Monoclinic Ba6SeTe3S2 from first principles

This crystal was derived from Ca6SeTe5 (C2/m) by replacing 40% of the Te by S in an ordered pattern, then replacing Ca by Ba.

Method
PBEsol: plane-wave DFT (our DFT code), gave the structure
HSE06: hybrid DFT (our DFT code), at the PBEsol geometry
PET-MAD-S 1.6: machine-learned potential, relaxed for itself

Computing times, on virtual CPUs of a shared Intel Xeon server
Method | k-points | One run
PBEsol (our DFT code) | 6×6×5 | 3.7 min on 4 CPUs
r2SCAN (VASP) | 6×6×5 | not given
LMBJ (VASP) | 6×6×5 | not given
HSE06 (our DFT code) | 3×3×3 | 3.7 min on 2 CPUs
DD-r2SCANH (our DFT code) | 3×3×3 | 3.4 min on 4 CPUs
PET-MAD-S 1.6 | n/a | 1 s on 1 CPU
One run is the wall time to compute the 12-atom cell from scratch, at fixed geometry with those k-points, plus any analysis of its bands, orbitals and charges, which differs between methods. One run of DD-r2SCANH (our DFT code) leaves out the run for its permittivity.

Spin-orbit coupling is left out of the properties listed below, though the crystal holds Te. The formation energy's elemental references include the S8 molecule.

Properties
Band gap (eV): PBEsol gives 1.51, HSE06 gives 2.34
Formation energy (eV/atom): PBEsol gives −1.927, PET-MAD-S 1.6 gives −2.281
Volume per atom (Å³): PBEsol gives 37.23, PET-MAD-S 1.6 gives 38.67
Bulk modulus (GPa): PET-MAD-S 1.6 gives 36
Harmonic-mean hole mass (m_e): PBEsol gives 0.46

In PBEsol the gap is indirect; the valence edge is mainly Te p; the conduction edge is mainly Ba d.

Stability
At 0 K, PET-MAD-S 1.6 finds no imaginary vibration at the zone centre.

Structure
data_Ba6SeTe3S2
_symmetry_space_group_name_H-M 'C2'
_symmetry_Int_Tables_number 5
_cell_length_a 8.191
_cell_length_b 14.185
_cell_length_c 8.185
_cell_angle_alpha 90
_cell_angle_beta 110.03
_cell_angle_gamma 90
loop_
_atom_site_label
_atom_site_fract_x
_atom_site_fract_y
_atom_site_fract_z
Ba1 0.2427 0.5153 0.2558
Ba2 0.2424 0.3227 0.7437
Ba3 0.257 0.1619 0.2522
Se1 0 0.4982 0.5
Te1 0 0.9949 0
Te2 0 0.3353 0
S1 0 0.6678 0
S2 0 0.1662 0.5
Te3 0 0.8377 0.5

Ba has 2 S at 3.18 to 3.39, 1 Se at 3.27 to 3.38 and 3 Te at 3.35 to 3.46 Å.